Crystal record: BaPdZnGa (R3m)

The starting structure is a calculated one from the Alexandria database (agm005192418).

How was it computed?
r2SCAN: meta-GGA DFT (our DFT code), gave the structure
PBEsol: plane-wave DFT (our DFT code), relaxed for itself

Computing times, on virtual CPUs of a shared AMD EPYC server
Method | k-points | One run
r2SCAN (our DFT code) | 11×11×11 | 89 s on 1 CPU
PBEsol (our DFT code) | 11×11×11 | 58 s on 1 CPU
SCAN+rVV10 (VASP) | 11×11×11 | not given
r2SCAN+SOC (our DFT code) | 11×11×11 | 94 s on 2 CPUs
HSE06 (our DFT code) | 9×9×9 | 50 s on 8 CPUs
One run is the wall time to compute the 4-atom cell from scratch, at fixed geometry with those k-points, plus any analysis of its bands, orbitals and charges, which differs between methods.

The plasma energy is the unscreened one, from the bands' slopes on the Fermi surface, which was sampled on a fine grid of its own, and not on the k-mesh. It is not the plasmon's energy, which is shifted by transitions between bands. Among metals that have been measured, Drude fits to optical data mostly come within 10% of such values for simple and noble metals. They are up to about 40% lower for transition metals and their compounds, and lower still for strongly correlated ones. The mean over directions is a root mean square, and can be far from the value in any one direction: here the values in the basal plane and along c differ by a factor of up to 2.6. The resistivity is only the part that phonons cause in a perfect, ordered crystal, by the Boltzmann equation with harmonic phonons and no thermal expansion. In tests, half of 74 compounds measured 1.1 to 2 times r2SCAN's value, or 1.2 to 2.1 times PBEsol's, in part from their defects. A quarter measured more, carbides often several times as much, and a few about a third less than was computed. The mean over directions is the inverse of the mean conductivity, and is near a polycrystal's value.

Where are the atoms?
The crystal is trigonal (R3m). Its primitive cell in POSCAR format:
BaPdZnGa
1.0
-4.4257 0 0
2.2128 -3.8328 0
2.2128 1.2776 5.8011
Zn Ga Pd Ba
1 1 1 1
Direct
0.3758 0.1879 0.5637
0.9645 0.4822 0.4467
0.6236 0.8118 0.4354
0.9987 0.9994 0.9981

What does the calculation predict?
Property | Method and value
Formation energy (eV/atom) | r2SCAN gives −0.545, PBEsol gives −0.499
Volume per atom (Å³) | r2SCAN gives 24.60, PBEsol gives 23.85
Resistivity from phonons at 300 K (mean over directions), in μΩ cm | r2SCAN gives 37.2, PBEsol gives 37.3
Drude plasma energy (mean over directions), in eV | r2SCAN gives 4.83, PBEsol gives 4.73

It has no band gap in r2SCAN. It has none in HSE06 either.

What is known of its stability?
At 0 K, r2SCAN finds no imaginary vibration in a supercell of 256 atoms.